Relaxed structures: SrCaNI

In SrCaNI, every Ca atom was replaced by Mg or Ba. Each began in the structure of SrCaNI, and the atoms and the lattice relaxed within its symmetry.

SrCaNI (P-6m2), relaxed in r2SCAN (VASP):
{"group": "P-6m2", "cell": {"a": 3.913, "c": 15.047}, "sites": [["Ca", "2h", "1/3", "2/3", 0.1602], ["I", "1a", 0, 0, 0], ["I", "1d", "1/3", "2/3", 0.5], ["N", "2i", "2/3", "1/3", 0.2387], ["Sr", "2g", 0, 0, 0.3276]]}

SrCaNI (P-6m2), relaxed in PBEsol+D3(BJ) (SIESTA):
{"group": "P-6m2", "cell": {"a": 3.806, "c": 14.75}, "sites": [["Ca", "2h", "1/3", "2/3", 0.1587], ["I", "1a", 0, 0, 0], ["I", "1d", "1/3", "2/3", 0.5], ["N", "2i", "2/3", "1/3", 0.2377], ["Sr", "2g", 0, 0, 0.3283]]}

SrMgNI (P-6m2), relaxed in PBEsol (VASP):
{"group": "P-6m2", "cell": {"a": 3.723, "c": 14.258}, "sites": [["I", "1a", 0, 0, 0], ["I", "1d", "1/3", "2/3", 0.5], ["Mg", "2h", "1/3", "2/3", 0.1566], ["N", "2i", "2/3", "1/3", 0.2238], ["Sr", "2g", 0, 0, 0.3174]]}

SrBaNI (P-6m2), relaxed in PBEsol (VASP):
{"group": "P-6m2", "cell": {"a": 4.042, "c": 15.975}, "sites": [["Ba", "2h", "1/3", "2/3", 0.1703], ["I", "1a", 0, 0, 0], ["I", "1d", "1/3", "2/3", 0.5], ["N", "2i", "2/3", "1/3", 0.2618], ["Sr", "2g", 0, 0, 0.3429]]}

SrBaNI (P-6m2), relaxed in PBEsol+D3(BJ) (SIESTA):
{"group": "P-6m2", "cell": {"a": 3.99, "c": 15.842}, "sites": [["Ba", "2h", "1/3", "2/3", 0.1698], ["I", "1a", 0, 0, 0], ["I", "1d", "1/3", "2/3", 0.5], ["N", "2i", "2/3", "1/3", 0.2629], ["Sr", "2g", 0, 0, 0.3441]]}
